Relaxed structures: BeZnO2

In BeZnO2, one Be atom in 8 was replaced by Cu or Au. All runs used one cell of 32 atoms, in which the atoms and the lattice relaxed.

Cu substituting for Be in BeZnO2 (I-42d), 1 in 8, spin-polarized, relaxed in PBE (Quantum ESPRESSO):
{"group": "I-4", "cell": {"a": 6.103, "c": 16.515}, "sites": [["Be", "2a", 0, 0, 0], ["Be", "2b", 0, 0, 0.5], ["Be", "2d", 0, 0.5, 0.75], ["Be", "8g", 0.2424, 0.7464, 0.8793], ["Cu", "2c", 0, 0.5, 0.25], ["O", "8g", 0.0289, 0.2531, 0.1752], ["O", "8g", 0.0299, 0.7742, 0.942], ["O", "8g", 0.0336, 0.282, 0.6875], ["O", "8g", 0.0336, 0.7862, 0.4372], ["Zn", "4e", 0, 0, 0.2504], ["Zn", "4f", 0, 0.5, 0.006], ["Zn", "8g", 0.2392, 0.7464, 0.621]]}

Au substituting for Be in BeZnO2 (I-42d), 1 in 8, spin-polarized, relaxed in PBE (Quantum ESPRESSO):
32
Lattice="-4.3326 -4.3655 -0.0469 -4.3045 4.3374 0.0337 -0.0269 -4.43 -8.4185" pbc="T T T"
O -7.711 -3.651 -7.79
O -5.318 -5.407 -7.605
O -3.579 -3.333 -7.359
O -5.18 -1.171 -7.358
Au -3.795 -6.672 -6.341
Zn -6.463 -4.508 -6.302
Zn -2.17 -4.34 -6.326
Be -4.371 -2.231 -6.313
O -5.479 -2.997 -5.26
O -3.291 -1.429 -5.248
O -1.272 -3.183 -5.019
O -3.171 -5.436 -4.864
Zn -4.472 -4.225 -4.052
Be -6.464 -2.155 -4.051
Be -2.257 -2.235 -4.127
Zn -4.313 -0.094 -4.135
O -1.454 -1.099 -3.146
O -2.968 1.052 -3.133
O -3.056 -3.244 -3.049
O -5.633 -1.149 -3.037
Zn -4.364 2.124 -2.216
Be -6.512 -0.044 -2.093
Be -2.218 -0.02 -2.09
Zn -4.342 -2.195 -1.955
O -7.634 -0.951 -1.193
O -5.477 -3.611 -1.104
O -5.4 0.821 -1.126
O -3.264 -0.795 -1.038
Be -0.055 -0.135 -0.156
Zn -2.101 -2.151 -0.121
Be -4.362 0.04 -0.067
Zn -2.219 2.143 -0.036
